Relaxed structures: Ti3Co2RuSi3

In Ti3Co2RuSi3, every Ru atom was replaced by Ni or Pd. Each began in the structure of Ti3Co2RuSi3, and the atoms and the lattice relaxed within its symmetry.

Ti3Co2RuSi3 (Amm2), unstable to distortion according to a learned potential, relaxed in BLYP (Quantum ESPRESSO):
{"group": "Amm2", "cell": {"a": 3.728, "b": 10.653, "c": 6.321}, "sites": [["Co", "4e", 0.5, 0.1238, 0.1253], ["Ru", "2b", 0.5, 0, 0.7577], ["Si", "2a", 0, 0, 0.0226], ["Si", "4e", 0.5, 0.1717, 0.4908], ["Ti", "2a", 0, 0, 0.4331], ["Ti", "4d", 0, 0.2126, 0.7771]]}

Ti3Co2NiSi3 (Amm2), relaxed in r2SCAN (VASP):
{"group": "Amm2", "cell": {"a": 3.694, "b": 10.351, "c": 6.024}, "sites": [["Co", "4e", 0.5, 0.1222, 0.1238], ["Ni", "2b", 0.5, 0, 0.7582], ["Si", "2a", 0, 0, 0.0018], ["Si", "4e", 0.5, 0.1671, 0.4992], ["Ti", "2a", 0, 0, 0.4275], ["Ti", "4d", 0, 0.2175, 0.7832]]}

Ti3Co2PdSi3 (Amm2), relaxed in PBEsol (VASP):
{"group": "Amm2", "cell": {"a": 3.699, "b": 10.348, "c": 6.21}, "sites": [["Co", "4e", 0.5, 0.123, 0.1317], ["Pd", "2b", 0.5, 0, 0.7582], ["Si", "2a", 0, 0, 0.0173], ["Si", "4e", 0.5, 0.1719, 0.493], ["Ti", "2a", 0, 0, 0.4207], ["Ti", "4d", 0, 0.2181, 0.7773]]}

Ti3Co2PdSi3 (Amm2), relaxed in BLYP (Quantum ESPRESSO):
{"group": "Amm2", "cell": {"a": 3.773, "b": 10.589, "c": 6.386}, "sites": [["Co", "4e", 0.5, 0.1247, 0.135], ["Pd", "2b", 0.5, 0, 0.7565], ["Si", "2a", 0, 0, 0.0194], ["Si", "4e", 0.5, 0.1725, 0.4927], ["Ti", "2a", 0, 0, 0.4201], ["Ti", "4d", 0, 0.2198, 0.7743]]}
